Relaxed structures: NbIr

In NbIr, one Ir atom in 16 was replaced by Ca, Sc or Zr. All runs used one cell of 32 atoms, in which the atoms and the lattice relaxed.

NbIr (P4/mmm), relaxed in r2SCAN+rVV10+SOC:
{"group": "P4/mmm", "cell": {"a": 2.849, "c": 3.869}, "sites": [["Ir", "1d", 0.5, 0.5, 0.5], ["Nb", "1a", 0, 0, 0]]}

Ca substituting for Ir in NbIr (P4/mmm), 1 in 16, relaxed in r2SCAN:
{"group": "I4/mmm", "cell": {"a": 8.178, "c": 15.501}, "sites": [["Ca", "2b", 0, 0, 0.5], ["Ir", "2a", 0, 0, 0], ["Ir", "4c", 0, 0.5, 0], ["Ir", "4d", 0, 0.5, 0.25], ["Ir", "4e", 0, 0, 0.2702], ["Ir", "8f", 0.25, 0.25, 0.25], ["Ir", "8h", 0.2467, 0.2467, 0], ["Nb", "16n", 0, 0.2368, 0.1268], ["Nb", "16n", 0, 0.2715, 0.3723]]}

Ca substituting for Ir in NbIr (P4/mmm), 1 in 16, relaxed in PBEsol:
{"group": "I4/mmm", "cell": {"a": 8.109, "c": 15.462}, "sites": [["Ca", "2b", 0, 0, 0.5], ["Ir", "2a", 0, 0, 0], ["Ir", "4c", 0, 0.5, 0], ["Ir", "4d", 0, 0.5, 0.25], ["Ir", "4e", 0, 0, 0.267], ["Ir", "8f", 0.25, 0.25, 0.25], ["Ir", "8h", 0.2462, 0.2462, 0], ["Nb", "16n", 0, 0.2382, 0.1267], ["Nb", "16n", 0, 0.2701, 0.3722]]}

Ca substituting for Ir in NbIr (P4/mmm), 1 in 16, relaxed in r2SCAN+rVV10+SOC:
{"group": "I4/mmm", "cell": {"a": 8.148, "c": 15.48}, "sites": [["Ca", "2b", 0, 0, 0.5], ["Ir", "2a", 0, 0, 0], ["Ir", "4c", 0, 0.5, 0], ["Ir", "4d", 0, 0.5, 0.25], ["Ir", "4e", 0, 0, 0.2697], ["Ir", "8f", 0.25, 0.25, 0.25], ["Ir", "8h", 0.2464, 0.2464, 0], ["Nb", "16n", 0, 0.2369, 0.127], ["Nb", "16n", 0, 0.2712, 0.3725]]}

Ca substituting for Ir in NbIr (P4/mmm), 1 in 16, relaxed in HSE06:
{"group": "I4/mmm", "cell": {"a": 8.147, "c": 15.428}, "sites": [["Ca", "2b", 0, 0, 0.5], ["Ir", "2a", 0, 0, 0], ["Ir", "4c", 0, 0.5, 0], ["Ir", "4d", 0, 0.5, 0.25], ["Ir", "4e", 0, 0, 0.2718], ["Ir", "8f", 0.25, 0.25, 0.25], ["Ir", "8h", 0.2467, 0.2467, 0], ["Nb", "16n", 0, 0.2358, 0.1267], ["Nb", "16n", 0, 0.2724, 0.3724]]}

Ca substituting for Ir in NbIr (P4/mmm), 1 in 16, relaxed in HISS:
{"group": "I4/mmm", "cell": {"a": 8.147, "c": 15.338}, "sites": [["Ca", "2b", 0, 0, 0.5], ["Ir", "2a", 0, 0, 0], ["Ir", "4c", 0, 0.5, 0], ["Ir", "4d", 0, 0.5, 0.25], ["Ir", "4e", 0, 0, 0.2732], ["Ir", "8f", 0.25, 0.25, 0.25], ["Ir", "8h", 0.2473, 0.2473, 0], ["Nb", "16n", 0, 0.235, 0.1268], ["Nb", "16n", 0, 0.2724, 0.3728]]}

Sc substituting for Ir in NbIr (P4/mmm), 1 in 16, relaxed in r2SCAN:
{"group": "I4/mmm", "cell": {"a": 8.154, "c": 15.5}, "sites": [["Ir", "2a", 0, 0, 0], ["Ir", "4c", 0, 0.5, 0], ["Ir", "4d", 0, 0.5, 0.25], ["Ir", "4e", 0, 0, 0.2692], ["Ir", "8f", 0.25, 0.25, 0.25], ["Ir", "8h", 0.2486, 0.2486, 0.5], ["Nb", "16n", 0, 0.2371, 0.126], ["Nb", "16n", 0, 0.2697, 0.3723], ["Sc", "2b", 0, 0, 0.5]]}

Sc substituting for Ir in NbIr (P4/mmm), 1 in 16, relaxed in PBEsol:
{"group": "I4/mmm", "cell": {"a": 8.085, "c": 15.464}, "sites": [["Ir", "2a", 0, 0, 0], ["Ir", "4c", 0, 0.5, 0], ["Ir", "4d", 0, 0.5, 0.25], ["Ir", "4e", 0, 0, 0.2659], ["Ir", "8f", 0.25, 0.25, 0.25], ["Ir", "8h", 0.2492, 0.2492, 0.5], ["Nb", "16n", 0, 0.2386, 0.1259], ["Nb", "16n", 0, 0.2682, 0.3722], ["Sc", "2b", 0, 0, 0.5]]}

Sc substituting for Ir in NbIr (P4/mmm), 1 in 16, relaxed in r2SCAN+rVV10+SOC:
{"group": "I4/mmm", "cell": {"a": 8.124, "c": 15.483}, "sites": [["Ir", "2a", 0, 0, 0], ["Ir", "4c", 0, 0.5, 0], ["Ir", "4d", 0, 0.5, 0.25], ["Ir", "4e", 0, 0, 0.2686], ["Ir", "8f", 0.25, 0.25, 0.25], ["Ir", "8h", 0.249, 0.249, 0.5], ["Nb", "16n", 0, 0.2373, 0.1261], ["Nb", "16n", 0, 0.2695, 0.3724], ["Sc", "2b", 0, 0, 0.5]]}

Sc substituting for Ir in NbIr (P4/mmm), 1 in 16, relaxed in HSE06:
{"group": "I4/mmm", "cell": {"a": 8.129, "c": 15.416}, "sites": [["Ir", "2a", 0, 0, 0], ["Ir", "4c", 0, 0.5, 0], ["Ir", "4d", 0, 0.5, 0.25], ["Ir", "4e", 0, 0, 0.2718], ["Ir", "8f", 0.25, 0.25, 0.25], ["Ir", "8h", 0.2488, 0.2488, 0.5], ["Nb", "16n", 0, 0.2358, 0.126], ["Nb", "16n", 0, 0.2712, 0.3723], ["Sc", "2b", 0, 0, 0.5]]}

Sc substituting for Ir in NbIr (P4/mmm), 1 in 16, relaxed in HISS:
{"group": "I4/mmm", "cell": {"a": 8.135, "c": 15.324}, "sites": [["Ir", "2a", 0, 0, 0], ["Ir", "4c", 0, 0.5, 0], ["Ir", "4d", 0, 0.5, 0.25], ["Ir", "4e", 0, 0, 0.274], ["Ir", "8f", 0.25, 0.25, 0.25], ["Ir", "8h", 0.2489, 0.2489, 0.5], ["Nb", "16n", 0, 0.235, 0.1261], ["Nb", "16n", 0, 0.2717, 0.3726], ["Sc", "2b", 0, 0, 0.5]]}

Zr substituting for Ir in NbIr (P4/mmm), 1 in 16, relaxed in r2SCAN:
{"group": "I4/mmm", "cell": {"a": 8.163, "c": 15.513}, "sites": [["Ir", "2a", 0, 0, 0], ["Ir", "4c", 0, 0.5, 0], ["Ir", "4d", 0, 0.5, 0.25], ["Ir", "4e", 0, 0, 0.2697], ["Ir", "8f", 0.25, 0.25, 0.25], ["Ir", "8h", 0.2497, 0.2497, 0.5], ["Nb", "16n", 0, 0.2364, 0.1258], ["Nb", "16n", 0, 0.2707, 0.3716], ["Zr", "2b", 0, 0, 0.5]]}

Zr substituting for Ir in NbIr (P4/mmm), 1 in 16, relaxed in PBEsol:
{"group": "I4/mmm", "cell": {"a": 8.094, "c": 15.477}, "sites": [["Ir", "2a", 0, 0, 0], ["Ir", "4c", 0, 0.5, 0], ["Ir", "4d", 0, 0.5, 0.25], ["Ir", "4e", 0, 0, 0.2666], ["Ir", "8f", 0.25, 0.25, 0.25], ["Ir", "8h", 0.2498, 0.2498, 0], ["Nb", "16n", 0, 0.2378, 0.1258], ["Nb", "16n", 0, 0.2692, 0.3716], ["Zr", "2b", 0, 0, 0.5]]}

Zr substituting for Ir in NbIr (P4/mmm), 1 in 16, relaxed in r2SCAN+rVV10+SOC:
{"group": "I4/mmm", "cell": {"a": 8.134, "c": 15.492}, "sites": [["Ir", "2a", 0, 0, 0], ["Ir", "4c", 0, 0.5, 0], ["Ir", "4d", 0, 0.5, 0.25], ["Ir", "4e", 0, 0, 0.2693], ["Ir", "8f", 0.25, 0.25, 0.25], ["Ir", "8h", 0.2499, 0.2499, 0], ["Nb", "16n", 0, 0.2366, 0.126], ["Nb", "16n", 0, 0.2705, 0.3717], ["Zr", "2b", 0, 0, 0.5]]}

Zr substituting for Ir in NbIr (P4/mmm), 1 in 16, relaxed in HSE06:
{"group": "I4/mmm", "cell": {"a": 8.138, "c": 15.422}, "sites": [["Ir", "2a", 0, 0, 0], ["Ir", "4c", 0, 0.5, 0], ["Ir", "4d", 0, 0.5, 0.25], ["Ir", "4e", 0, 0, 0.272], ["Ir", "8f", 0.25, 0.25, 0.25], ["Ir", "8h", 0.2498, 0.2498, 0.5], ["Nb", "16n", 0, 0.2352, 0.1257], ["Nb", "16n", 0, 0.2717, 0.3715], ["Zr", "2b", 0, 0, 0.5]]}

Zr substituting for Ir in NbIr (P4/mmm), 1 in 16, relaxed in HISS:
{"group": "I4/mmm", "cell": {"a": 8.146, "c": 15.325}, "sites": [["Ir", "2a", 0, 0, 0], ["Ir", "4c", 0, 0.5, 0], ["Ir", "4d", 0, 0.5, 0.25], ["Ir", "4e", 0, 0, 0.2742], ["Ir", "8f", 0.25, 0.25, 0.25], ["Ir", "8h", 0.2497, 0.2497, 0], ["Nb", "16n", 0, 0.2343, 0.1257], ["Nb", "16n", 0, 0.2721, 0.3718], ["Zr", "2b", 0, 0, 0.5]]}
